Computed properties of Mg5SSe4 (I-4m2)

Mg5SSe4 was derived from Zn5SSe4 (I-4m2; itself made from ZnSe by substitution) by replacing Zn by Mg.

Method
The geometry is from PBEsol (VASP, 450 eV cutoff) under symmetry constraints. Values from the machine-learned potential PET-OMAD-S follow a separate relaxation.

Computing times, on virtual CPUs of a shared server
Method | k-points | One run
PBEsol (VASP) | 6×6×6 | 2.1 min on 1 CPU
PET-OMAD-S | n/a | under 1 s on 1 CPU
One run is the wall time to compute the 10-atom cell from scratch, at fixed geometry with those k-points, plus any analysis of its bands, orbitals and charges, which differs between methods.

The formation energy's elemental references include the S8 molecule.

Structure
The crystal is tetragonal (I-4m2). Its primitive cell in POSCAR format:
Mg5SSe4
1.0
0 -4.1614 0
-4.1614 0 0
2.0807 -2.0807 -14.6571
S Mg Se
1 5 4
Direct
0.25 0.25 0.5
0.7954 0.2046 0.4091
0.3975 0.6025 0.205
0 0 0
0.6025 0.3975 0.795
0.2046 0.7954 0.5909
0.8464 0.6536 0.3072
0.4488 0.0512 0.1025
0.0512 0.4488 0.8975
0.6536 0.8464 0.6928

Stability
At 0 K, PET-OMAD-S finds no imaginary vibration in a supercell of 40 atoms.

Properties
Property | Method and value
Band gap (eV) | PBEsol gives 2.59
Formation energy (eV/atom) | PBEsol gives −1.251, PET-OMAD-S gives −1.251
Volume per atom (Å³) | PBEsol gives 25.38, PET-OMAD-S gives 25.38
Bulk modulus (GPa) | PET-OMAD-S gives 47
Harmonic-mean electron mass (m_e) | PBEsol gives 0.200

In PBEsol the gap is direct; the valence edge is mainly Se p; the conduction edge is mainly Se s and Mg s.